Relaxed structures: Si2GeSn

In Si2GeSn, every Sn atom was replaced by C, Al or Ga. Each began in the structure of Si2GeSn, and the atoms and the lattice relaxed within its symmetry.

Si2GeSn (Cm), relaxed in r2SCAN (our DFT code):
{"group": "Cm", "cell": {"a": 5.706, "b": 5.145, "c": 5.99, "beta": 117.66}, "sites": [["Ge", "2a", 0.0492, 0.5, 0.9573], ["Si", "2a", 0.4301, 0, 0.322], ["Si", "2a", 0.4886, 0.5, 0.9571], ["Sn", "2a", 0.0322, 0, 0.5136]]}

Si2GeSn (Cm), relaxed in LDA (VASP):
{"group": "Cm", "cell": {"a": 5.66, "b": 5.122, "c": 5.889, "beta": 117.84}, "sites": [["Ge", "2a", 0.0423, 0.5, 0.9465], ["Si", "2a", 0.4411, 0, 0.328], ["Si", "2a", 0.4912, 0.5, 0.9647], ["Sn", "2a", 0.0254, 0, 0.5109]]}

Si2GeSn (Cm), relaxed in LAK (VASP):
{"group": "Cm", "cell": {"a": 5.739, "b": 5.173, "c": 6.049, "beta": 116.87}, "sites": [["Ge", "2a", 0.0543, 0.5, 0.9624], ["Si", "2a", 0.421, 0, 0.3153], ["Si", "2a", 0.4925, 0.5, 0.9593], ["Sn", "2a", 0.0321, 0, 0.513]]}

Si2GeSn (Cm), relaxed in rMS-RPBEl (VASP):
{"group": "Cm", "cell": {"a": 5.701, "b": 5.153, "c": 5.959, "beta": 118.03}, "sites": [["Ge", "2a", 0.0508, 0.5, 0.9578], ["Si", "2a", 0.4307, 0, 0.3237], ["Si", "2a", 0.4884, 0.5, 0.9568], ["Sn", "2a", 0.0301, 0, 0.5118]]}

Si2GeSn (Cm), relaxed in HSE06 (our DFT code):
{"group": "Cm", "cell": {"a": 5.681, "b": 5.127, "c": 5.967, "beta": 117.81}, "sites": [["Ge", "2a", 0.0482, 0.5, 0.9549], ["Si", "2a", 0.4328, 0, 0.3228], ["Si", "2a", 0.4868, 0.5, 0.957], ["Sn", "2a", 0.0322, 0, 0.5154]]}

Si2GeC (Cm), unstable to distortion according to a learned potential, relaxed in r2SCAN (our DFT code):
{"group": "Cm", "cell": {"a": 5.424, "b": 4.564, "c": 4.749, "beta": 112.13}, "sites": [["C", "2a", 0.2381, 0, 0.5611], ["Ge", "2a", 0.2512, 0, 0.978], ["Si", "2a", 0.0933, 0.5, 0.5195], ["Si", "2a", 0.4173, 0.5, 0.1914]]}

Si2GeC (Cm), unstable to distortion according to a learned potential, relaxed in PBEsol (our DFT code):
{"group": "Cm", "cell": {"a": 5.277, "b": 4.523, "c": 4.764, "beta": 112.16}, "sites": [["C", "2a", 0.2402, 0, 0.5564], ["Ge", "2a", 0.2485, 0, 0.9725], ["Si", "2a", 0.1085, 0.5, 0.5281], ["Si", "2a", 0.4028, 0.5, 0.193]]}

Si2GeC (Cm), unstable to distortion according to a learned potential, relaxed in LDA (VASP):
{"group": "Cm", "cell": {"a": 5.263, "b": 4.518, "c": 4.761, "beta": 112.11}, "sites": [["C", "2a", 0.2397, 0, 0.5553], ["Ge", "2a", 0.249, 0, 0.973], ["Si", "2a", 0.1081, 0.5, 0.5281], ["Si", "2a", 0.4032, 0.5, 0.1937]]}

Si2GeC (Cm), unstable to distortion according to a learned potential, relaxed in LAK (VASP):
{"group": "Cm", "cell": {"a": 5.407, "b": 4.573, "c": 4.767, "beta": 111.21}, "sites": [["C", "2a", 0.2415, 0, 0.5637], ["Ge", "2a", 0.2476, 0, 0.977], ["Si", "2a", 0.0913, 0.5, 0.5029], ["Si", "2a", 0.4196, 0.5, 0.2064]]}

Si2GeC (Cm), unstable to distortion according to a learned potential, relaxed in HSE06 (our DFT code):
{"group": "Cm", "cell": {"a": 5.36, "b": 4.526, "c": 4.748, "beta": 111.96}, "sites": [["C", "2a", 0.238, 0, 0.559], ["Ge", "2a", 0.2505, 0, 0.9756], ["Si", "2a", 0.0981, 0.5, 0.5236], ["Si", "2a", 0.4135, 0.5, 0.1917]]}

Si2GeAl (Cm), relaxed in r2SCAN (our DFT code):
{"group": "Cm", "cell": {"a": 5.594, "b": 5.049, "c": 5.533, "beta": 118.97}, "sites": [["Al", "2a", 0.0042, 0.5, 0.5282], ["Ge", "2a", 0.1456, 0.5, 0.1119], ["Si", "2a", 0.0441, 0, 0.0198], ["Si", "2a", 0.0562, 0, 0.5901]]}

Si2GeAl (Cm), relaxed in PBEsol (our DFT code):
{"group": "Cm", "cell": {"a": 5.53, "b": 5.055, "c": 5.497, "beta": 120.07}, "sites": [["Al", "2a", 0.0148, 0, 0.532], ["Ge", "2a", 0.4761, 0, 0.0993], ["Si", "2a", 0.0273, 0.5, 0.5951], ["Si", "2a", 0.4819, 0.5, 0.0235]]}

Si2GeAl (Cm), relaxed in LDA (VASP):
{"group": "Cm", "cell": {"a": 5.517, "b": 5.038, "c": 5.492, "beta": 120.06}, "sites": [["Al", "2a", 0.4844, 0, 0.4677], ["Ge", "2a", 0.3743, 0, 0.8984], ["Si", "2a", 0.4336, 0.5, 0.4062], ["Si", "2a", 0.4577, 0.5, 0.9777]]}

Si2GeAl (Cm), relaxed in LAK (VASP):
{"group": "Cm", "cell": {"a": 5.62, "b": 5.041, "c": 5.529, "beta": 118.66}, "sites": [["Al", "2a", 0.4939, 0, 0.5238], ["Ge", "2a", 0.1524, 0.5, 0.1138], ["Si", "2a", 0.0467, 0, 0.0197], ["Si", "2a", 0.0571, 0, 0.5927]]}

Si2GeAl (Cm), relaxed in rMS-RPBEl (VASP):
{"group": "Cm", "cell": {"a": 5.554, "b": 5.064, "c": 5.542, "beta": 120.04}, "sites": [["Al", "2a", 0.0158, 0, 0.5281], ["Ge", "2a", 0.4767, 0, 0.1013], ["Si", "2a", 0.0284, 0.5, 0.5992], ["Si", "2a", 0.479, 0.5, 0.0214]]}

Si2GeAl (Cm), relaxed in HSE06 (our DFT code):
{"group": "Cm", "cell": {"a": 5.595, "b": 5.042, "c": 5.5, "beta": 119.15}, "sites": [["Al", "2a", 0.004, 0.5, 0.5256], ["Ge", "2a", 0.1443, 0.5, 0.1124], ["Si", "2a", 0.0394, 0, 0.0187], ["Si", "2a", 0.0622, 0, 0.5933]]}

Si2GeGa (Cm), relaxed in PBEsol (our DFT code):
{"group": "Cm", "cell": {"a": 6.445, "b": 4.629, "c": 5.457, "beta": 112.89}, "sites": [["Ga", "2a", 0.0975, 0.5, 0.4962], ["Ge", "2a", 0.2695, 0, 0.8624], ["Si", "2a", 0.4378, 0.5, 0.9765], ["Si", "2a", 0.4452, 0.5, 0.4149]]}

Si2GeGa (Cm), relaxed in LDA (VASP):
{"group": "Cm", "cell": {"a": 6.419, "b": 4.596, "c": 5.445, "beta": 112.82}, "sites": [["Ga", "2a", 0.0986, 0.5, 0.4964], ["Ge", "2a", 0.2692, 0, 0.862], ["Si", "2a", 0.4374, 0.5, 0.977], ["Si", "2a", 0.4448, 0.5, 0.4146]]}

Si2GeGa (Cm), relaxed in LAK (VASP):
{"group": "Cm", "cell": {"a": 6.776, "b": 4.625, "c": 5.585, "beta": 112.04}, "sites": [["Ga", "2a", 0.1226, 0.5, 0.487], ["Ge", "2a", 0.2454, 0, 0.8681], ["Si", "2a", 0.4222, 0.5, 0.9762], ["Si", "2a", 0.4598, 0.5, 0.4186]]}

Si2GeGa (Cm), relaxed in rMS-RPBEl (VASP):
{"group": "Cm", "cell": {"a": 6.613, "b": 4.621, "c": 5.499, "beta": 112.66}, "sites": [["Ga", "2a", 0.1076, 0.5, 0.4835], ["Ge", "2a", 0.2584, 0, 0.8704], ["Si", "2a", 0.4309, 0.5, 0.9773], ["Si", "2a", 0.4531, 0.5, 0.4188]]}

Si2GeGa (Cm), relaxed in HSE06 (our DFT code):
{"group": "Cm", "cell": {"a": 6.502, "b": 4.66, "c": 5.489, "beta": 112.86}, "sites": [["Ga", "2a", 0.1045, 0.5, 0.4983], ["Ge", "2a", 0.263, 0, 0.8613], ["Si", "2a", 0.4342, 0.5, 0.9761], ["Si", "2a", 0.4484, 0.5, 0.4143]]}

Si2GeAl (Cm), held on the lattice of Si2GeSn, relaxed in r2SCAN (our DFT code):
{"group": "Cm", "cell": {"a": 5.705, "b": 5.145, "c": 5.99, "beta": 117.66}, "sites": [["Al", "2a", 0.4694, 0.5, 0.4865], ["Ge", "2a", 0.0958, 0.5, 0.992], ["Si", "2a", 0.0114, 0, 0.9351], ["Si", "2a", 0.4234, 0, 0.3363]]}

Si2GeAl (Cm), held on the lattice of Si2GeSn, relaxed in PBEsol (our DFT code):
{"group": "Cm", "cell": {"a": 5.677, "b": 5.13, "c": 5.899, "beta": 117.72}, "sites": [["Al", "2a", 0.0028, 0, 0.4925], ["Ge", "2a", 0.0614, 0.5, 0.9664], ["Si", "2a", 0.0025, 0, 0.9447], ["Si", "2a", 0.4333, 0, 0.3464]]}

Si2GeAl (Cm), held on the lattice of Si2GeSn, relaxed in LDA (VASP):
{"group": "Cm", "cell": {"a": 5.661, "b": 5.122, "c": 5.889, "beta": 117.84}, "sites": [["Al", "2a", 0.4992, 0.5, 0.4912], ["Ge", "2a", 0.0654, 0.5, 0.9703], ["Si", "2a", 0.0036, 0, 0.9419], ["Si", "2a", 0.4319, 0, 0.3466]]}

Si2GeAl (Cm), held on the lattice of Si2GeSn, relaxed in LAK (VASP):
{"group": "Cm", "cell": {"a": 5.738, "b": 5.174, "c": 6.048, "beta": 116.91}, "sites": [["Al", "2a", 0.4483, 0.5, 0.4839], ["Ge", "2a", 0.1137, 0.5, 0.0001], ["Si", "2a", 0.0216, 0, 0.9362], ["Si", "2a", 0.4164, 0, 0.3298]]}

Si2GeAl (Cm), held on the lattice of Si2GeSn, relaxed in rMS-RPBEl (VASP):
{"group": "Cm", "cell": {"a": 5.701, "b": 5.153, "c": 5.959, "beta": 118.02}, "sites": [["Al", "2a", 0.4883, 0.5, 0.4944], ["Ge", "2a", 0.07, 0.5, 0.9642], ["Si", "2a", 0.0089, 0, 0.9474], ["Si", "2a", 0.4328, 0, 0.344]]}

Si2GeAl (Cm), held on the lattice of Si2GeSn, relaxed in HSE06 (our DFT code):
{"group": "Cm", "cell": {"a": 5.682, "b": 5.127, "c": 5.966, "beta": 117.84}, "sites": [["Al", "2a", 0.4854, 0.5, 0.4916], ["Ge", "2a", 0.0816, 0.5, 0.9838], ["Si", "2a", 0.0056, 0, 0.938], ["Si", "2a", 0.4275, 0, 0.3366]]}
